Crystal record: CdHg5S3Te3 (P3m1)

This crystal was modelled from CdZn5S3Te3 (P3m1; itself made from ZnS by substitution) by replacing Zn by Hg.

Method
LDA: plane-wave DFT (VASP), gave the structure
PET-OMAD-S: machine-learned potential, relaxed for itself

Computing times, on virtual CPUs of a shared server
Method | k-points | One run
LDA (VASP) | 7×7×1 | 2.8 min on 1 CPU
LAK (VASP) | 7×7×1 | 34 min on 2 CPUs
PET-OMAD-S | n/a | under 1 s on 1 CPU
One run is the wall time to compute the 12-atom cell from scratch, at fixed geometry with those k-points, plus any analysis of its bands, orbitals and charges, which differs between methods.

The formation energy's elemental references include the S8 molecule.

Structure
The crystal is trigonal (P3m1). Its primitive cell in fractional coordinates:
a, b, c = 4.338, 4.338, 21.342 Å; α, β, γ = 90°, 90°, 120°
S 0.3333 0.6667 0.0348
S 0.6667 0.3333 0.3687
S 0.6667 0.3333 0.8837
Hg 0.3333 0.6667 0.1523
Hg 0 0 0.3356
Hg 0.3333 0.6667 0.8513
Hg 0.6667 0.3333 0.4865
Hg 0.6667 0.3333 0.0032
Cd 0 0 0.669
Te 0 0 0.5396
Te 0 0 0.2051
Te 0.3333 0.6667 0.7202

Cd has 4 Te at 2.73 to 2.76 Å.

Properties
Formation energy (eV/atom): LDA gives −0.184, PET-OMAD-S gives −0.163
Volume per atom (Å³): LDA gives 28.99, PET-OMAD-S gives 29.78
Bulk modulus (GPa): PET-OMAD-S gives 46

It has no band gap in LDA.

Stability
At 0 K, PET-OMAD-S finds a vibration that is very soft or unstable.